Relaxed structures: Ba2MgB2O6

In Ba2MgB2O6, every Mg atom was replaced by Ca or Sr. Each began in the structure of Ba2MgB2O6, and the atoms and the lattice relaxed within its symmetry.

Ba2MgB2O6 (R-3m), relaxed in AM05 (VASP):
{"group": "R-3m", "cell": {"a": 5.34, "c": 16.509}, "sites": [["B", "6c", 0, 0, 0.4108], ["Ba", "6c", 0, 0, 0.2239], ["Mg", "3a", 0, 0, 0], ["O", "18h", 0.0325, 0.5163, 0.2567]]}

Ba2CaB2O6 (R-3m), relaxed in PBEsol (our DFT code):
{"group": "R-3m", "cell": {"a": 5.452, "c": 17.378}, "sites": [["B", "6c", 0, 0, 0.4184], ["Ba", "6c", 0, 0, 0.2179], ["Ca", "3a", 0, 0, 0], ["O", "18h", 0.0394, 0.5197, 0.2488]]}

Ba2CaB2O6 (R-3m), relaxed in AM05 (VASP):
{"group": "R-3m", "cell": {"a": 5.464, "c": 17.55}, "sites": [["B", "6c", 0, 0, 0.4183], ["Ba", "6c", 0, 0, 0.2174], ["Ca", "3a", 0, 0, 0], ["O", "18h", 0.0396, 0.5198, 0.2489]]}

Ba2SrB2O6 (R-3m), relaxed in PBEsol (our DFT code):
{"group": "R-3m", "cell": {"a": 5.47, "c": 18.703}, "sites": [["B", "6c", 0, 0, 0.4239], ["Ba", "6c", 0, 0, 0.2095], ["O", "18h", 0.0403, 0.5202, 0.243], ["Sr", "3a", 0, 0, 0]]}

Ba2SrB2O6 (R-3m), relaxed in AM05 (VASP):
{"group": "R-3m", "cell": {"a": 5.488, "c": 18.879}, "sites": [["B", "6c", 0, 0, 0.424], ["Ba", "6c", 0, 0, 0.209], ["O", "18h", 0.0408, 0.5204, 0.2429], ["Sr", "3a", 0, 0, 0]]}
